ZnC2N2S2 (C2/m)

ZnC2N2S2 was modelled from MnC2N2S2 (C2/m) by replacing Mn by Fe, then replacing Fe by Zn.

Our DFT code relaxed the cell in rVV10, with our DFT code's soft PAW datasets, plane waves to 420 eV, Gaussian smearing of 0.02 eV. That geometry also served for G0W0@r2SCAN (VASP). A copy was also relaxed with r2SCAN+rVV10 (our DFT code).

Computing times, on virtual CPUs of a shared AMD EPYC server
Method | k-points | One run
rVV10 (our DFT code) | 6×5×5 | 70 s on 1 CPU
r2SCAN+rVV10 (our DFT code) | 6×5×5 | 53 s on 1 CPU
Hartree-Fock (our DFT code) | 3×3×3 | 1.9 min on 1 CPU
HSE06 (our DFT code) | 3×3×3 | 75 s on 1 CPU
G0W0@r2SCAN (VASP) | 2×2×2 | not given
evGW0@r2SCAN (VASP) | 2×2×2 | not given
One run is the wall time to compute the 14-atom cell from scratch, at fixed geometry with those k-points, plus any analysis of its bands, orbitals and charges, which differs between methods. Semilocal runs correct the energies, forces and stresses of HSE06 (our DFT code) for a coarse k-mesh, and a single run's time leaves them out.

A machine-learned potential finds that this structure, once disturbed, distorts and gains at least 50 meV per atom. The G0W0@r2SCAN gap is rough, as its basis and k-mesh aren't fully converged. The formation energy's elemental references include diamond-cubic C and the S8 molecule. The geometry comes from the rVV10 functional, which tends to make lattice constants too large, by up to about 3%.

Monoclinic, C2/m (No. 12), with a = 10.521 Å, b = 3.897 Å, c = 6.032 Å, β = 101.8°
C 4i (0.7560, 0, 0.219)
N 4i (0.1421, 0, 0.833)
S 4i (0.6130, 0, 0.289)
Zn 2a (0, 0, 0)

Property | rVV10 | G0W0@r2SCAN | r2SCAN+rVV10
Band gap (eV) | 3.09 | 5.55 | 3.63
Formation energy (eV/atom) | −0.037 | n/a | −0.023
Volume per atom (Å³) | 17.29 | n/a | 16.79
Bulk modulus (GPa) | 24 | n/a | 25

In rVV10 the valence edge is mainly S p and N p. The self-consistent evGW0@r2SCAN in the program VASP gives a band gap of 5.82 eV. Hartree-Fock typically makes a semiconductor's gap 5.9 eV too wide. Hartree-Fock in our DFT code disagrees on the band gap, giving 11.32 eV. BEEF-vdW in the program VASP disagrees on the volume per atom, giving 18.93 Å³.

At 0 K, rVV10 finds it unstable, with imaginary vibration at the zone centre (down to 69i cm⁻¹).